Computed properties of MnCrRhCo (P4/mmm)

This crystal was derived from Fe2RhCo (Fm-3m; itself made from CoFe by substitution) by replacing Fe by Mn, then making a 2 + 2 superlattice of Mn and Cr (001) planes.

How was it computed?
Structure relaxed by PBEsol in the program VASP. Also run on that structure: all-electron LDA (FLEUR). Relaxed separately: the machine-learned potential PET-OMat-S.

Computing times, on virtual CPUs of a shared server
Method | k-points | One run
PBEsol (VASP) | 8×8×3 | not given
LDA (FLEUR) | 8×8×3 | 23 min on 8 CPUs
PET-OMat-S | n/a | under 1 s on 1 CPU
One run is the wall time to compute the 16-atom cell from scratch, at fixed geometry with those k-points, plus any analysis of its bands, orbitals and charges, which differs between methods.

The formation energy's elemental references include antiferromagnetic fcc Mn. The spins were started parallel, and another order may lie lower.

Where are the atoms?
The crystal is tetragonal (P4/mmm). Its primitive cell in fractional coordinates:
a, b, c = 4.107, 4.107, 11.621 Å; α, β, γ = 90°, 90°, 90°
Cr 0.5 0 0.1256
Cr 0 0.5 0.3744
Cr 0 0.5 0.1256
Cr 0.5 0 0.3744
Mn 0.5 0 0.625
Mn 0 0.5 0.875
Mn 0 0.5 0.625
Mn 0.5 0 0.875
Co 0.5 0.5 0.0025
Co 0.5 0.5 0.4975
Co 0 0 0.25
Co 0 0 0.75
Rh 0 0 0.0028
Rh 0 0 0.4972
Rh 0.5 0.5 0.25
Rh 0.5 0.5 0.75

What is known of its stability?
At 0 K, PET-OMat-S finds no imaginary vibration in a supercell of 64 atoms. In PBEsol it is unstable against its elements.

What does the calculation predict?
Property | Method and value
Formation energy (eV/atom) | PBEsol gives 0.107, PET-OMat-S gives 0.026
Spin moment per atom (μB) | PBEsol gives 1.73, LDA gives 1.69
Volume per atom (Å³) | PBEsol gives 12.25, PET-OMat-S gives 12.86
Bulk modulus (GPa) | PET-OMat-S gives 197

It has no band gap in PBEsol.